Crystal record: CaHf2Ir2 (I4/mmm)

CaHf2Ir2 was modelled from CaNb2Ir2 (I4/mmm) by replacing Nb by Hf.

Our DFT code relaxed the cell in r2SCAN, with our DFT code's soft PAW datasets, plane waves to 500 eV, Gaussian smearing of 0.1 eV. A copy was also relaxed with the hybrid HSE06 (our DFT code).

Computing times, on virtual CPUs of a shared Intel Xeon server
Method | k-points | One run
r2SCAN (our DFT code) | 8×8×8 | 82 s on 1 CPU
rSCAN (VASP) | 8×8×8 | not given
r2SCAN-L (VASP) | 8×8×8 | not given
HSE06 (our DFT code) | 7×7×7 | 77 s on 6 CPUs
HISS (our DFT code) | 7×7×7 | 68 s on 6 CPUs
One run is the wall time to compute the 5-atom cell from scratch, at fixed geometry with those k-points, plus any analysis of its bands, orbitals and charges, which differs between methods.

The plasma energy is the unscreened one, from the bands' slopes on the Fermi surface, which was sampled on a fine grid of its own, and not on the k-mesh. It is not the plasmon's energy, which is shifted by transitions between bands. Among metals that have been measured, Drude fits to optical data mostly come within 10% of such values for simple and noble metals. They are up to about 40% lower for transition metals and their compounds, and lower still for strongly correlated ones. The mean over directions is a root mean square. Spin-orbit coupling can matter with Hf and Ir: in tests on metals with 5d elements, it lowered the plasma energy by 5% typically and 17% at most. The resistivity is only the part that phonons cause in a perfect, ordered crystal, by the Boltzmann equation with harmonic phonons and no thermal expansion. In tests, half of 74 compounds measured 1.1 to 2 times r2SCAN's value, or 1.2 to 2.1 times PBEsol's, in part from their defects. A quarter measured more, carbides often several times as much, and a few about a third less than was computed. Spin-orbit coupling is left out, and can matter with Hf or Ir: in tests with Ta, W, Re, Ir and Pt, leaving it out put the resistivity 4 to 36% low. The mean over directions is the inverse of the mean conductivity, and is near a polycrystal's value. HSE06 tends to make a metal's bands too wide and its moments too large, so a GGA is often nearer to measurement.

data_CaHf2Ir2
_symmetry_space_group_name_H-M 'I4/mmm'
_symmetry_Int_Tables_number 139
_cell_length_a 4.447
_cell_length_b 4.447
_cell_length_c 11.097
_cell_angle_alpha 90
_cell_angle_beta 90
_cell_angle_gamma 90
loop_
_atom_site_label
_atom_site_fract_x
_atom_site_fract_y
_atom_site_fract_z
Ca1 0 0 0
Hf1 0 0.5 0.25
Ir1 0 0 0.3836

At 0 K, r2SCAN finds no imaginary vibration in a supercell of 135 atoms.

Property | r2SCAN | HSE06
Formation energy (eV/atom) | −0.831 | −0.824
Volume per atom (Å³) | 21.94 | 22.01
Resistivity from phonons at 300 K (mean over directions), in μΩ cm | 29.3 | n/a
Drude plasma energy (mean over directions), in eV | 3.73 | n/a

It has no band gap in r2SCAN. It has none in HSE06 or HISS either.